Tetragonal GeCuTe2 from first principles

GeCuTe2 was derived from SnCuSe2 (P4/mmm; itself made from AgSnS2 by substitution) by replacing Sn by Pb, then replacing Se by Te, then replacing Pb by Ge.

Method
Structure relaxed by PBEsol in the program Quantum ESPRESSO. Relaxed separately: the machine-learned potential PET-OMat-S.

Computing times, on virtual CPUs of a shared Intel Xeon (Granite Rapids) server
Method | k-points | One run
PBEsol (Quantum ESPRESSO) | 8×8×6 | 83 s on 2 CPUs
r2SCAN (our DFT code) | 8×8×6 | not given
PET-OMat-S | n/a | 1 s on 1 CPU
One run is the wall time to compute the 4-atom cell from scratch, at fixed geometry with those k-points, plus any analysis of its bands, orbitals and charges, which differs between methods.

A machine-learned potential finds that this structure, once disturbed, distorts and gains at least 48 meV per atom. The density of states is a broadened average over interpolated bands, and can be 20% or more from the value at the Fermi level itself. In a related crystal, the density of states at E_F and mean Fermi velocity still moved on a denser k-mesh. The Fermi velocity is from interpolated bands, which at times puts it 10 to 20% too low.

Properties
Property | PBEsol | PET-OMat-S
Formation energy (eV/atom) | 0.032 | 0.025
Volume per atom (Å³) | 22.40 | 23.68
Bulk modulus (GPa) | n/a | 55
Density of states at E_F (states/eV per atom) | 0.56 | n/a
Mean Fermi velocity (10⁵ m/s) | 5.6 | n/a

It has no band gap in PBEsol.

Stability
At 0 K, PET-OMat-S finds it unstable, with imaginary vibration at the zone centre (down to 32i cm⁻¹). In PBEsol it is unstable against its elements.

Structure
The crystal is tetragonal (P4/mmm). Its primitive cell in fractional coordinates:
a, b, c = 4.002, 4.002, 5.596 Å; α, β, γ = 90°, 90°, 90°
Cu 0 0 0
Te 0 0 0.5
Te 0.5 0.5 0
Ge 0.5 0.5 0.5